Relaxed structures: La2YLuO6

A uniaxial stress strained La2YLuO6 along [001]. Positive strain is tensile. Indices refer to the conventional cell of the ordered crystal (Pm). On the hexagonal axes of the simpler crystal in which Y and Lu aren't told apart, [001] is of the type <10-10>. The atoms and the rest of the lattice relaxed, so that the only stress is the imposed one.

La2YLuO6 (Pm), -1% uniaxial strain along [001], relaxed in PBE (VASP):
{"group": "Pm", "cell": {"a": 6.069, "b": 3.892, "c": 6.39, "beta": 92.51}, "sites": [["La", "1a", 0.7802, 0, 0.6768], ["La", "1b", 0.7644, 0.5, 0.1745], ["Lu", "1b", 0.277, 0.5, 0.8145], ["O", "1a", 0.3267, 0, 0.6728], ["O", "1a", 0.628, 0, 0.3349], ["O", "1a", 0.9873, 0, 0.0221], ["O", "1b", 0.0082, 0.5, 0.5103], ["O", "1b", 0.3349, 0.5, 0.1539], ["O", "1b", 0.6316, 0.5, 0.8217], ["Y", "1a", 0.2616, 0, 0.3184]]}

La2YLuO6 (Pm), -2% uniaxial strain along [001], relaxed in PBE (VASP):
{"group": "Pm", "cell": {"a": 6.104, "b": 3.925, "c": 6.326, "beta": 93.27}, "sites": [["La", "1a", 0.7818, 0, 0.6796], ["La", "1b", 0.7629, 0.5, 0.1776], ["Lu", "1b", 0.2797, 0.5, 0.8092], ["O", "1a", 0.3268, 0, 0.6726], ["O", "1a", 0.6269, 0, 0.3339], ["O", "1a", 0.9839, 0, 0.0281], ["O", "1b", 0.0086, 0.5, 0.5137], ["O", "1b", 0.3348, 0.5, 0.1523], ["O", "1b", 0.6327, 0.5, 0.8188], ["Y", "1a", 0.2619, 0, 0.3142]]}

La2YLuO6 (Pm), -3% uniaxial strain along [001], relaxed in PBE (VASP):
{"group": "Pm", "cell": {"a": 6.147, "b": 3.954, "c": 6.262, "beta": 93.97}, "sites": [["La", "1a", 0.7843, 0, 0.6821], ["La", "1b", 0.7611, 0.5, 0.1806], ["Lu", "1b", 0.2832, 0.5, 0.8043], ["O", "1a", 0.3264, 0, 0.6725], ["O", "1a", 0.6255, 0, 0.3332], ["O", "1a", 0.9801, 0, 0.0342], ["O", "1b", 0.0087, 0.5, 0.5165], ["O", "1b", 0.3346, 0.5, 0.1505], ["O", "1b", 0.634, 0.5, 0.8157], ["Y", "1a", 0.2623, 0, 0.3105]]}

La2YLuO6 (Pm), -3% uniaxial strain along [001], other dimensions held, relaxed in PBE (VASP):
{"group": "Pm", "cell": {"a": 6.042, "b": 3.857, "c": 6.26, "beta": 91.64}, "sites": [["La", "1a", 0.7762, 0, 0.6757], ["La", "1b", 0.766, 0.5, 0.1733], ["Lu", "1b", 0.271, 0.5, 0.8178], ["O", "1a", 0.3305, 0, 0.6741], ["O", "1a", 0.6285, 0, 0.3305], ["O", "1a", 0.9946, 0, 0.0161], ["O", "1b", 0.0093, 0.5, 0.5111], ["O", "1b", 0.3352, 0.5, 0.1584], ["O", "1b", 0.6285, 0.5, 0.8219], ["Y", "1a", 0.2602, 0, 0.3211]]}
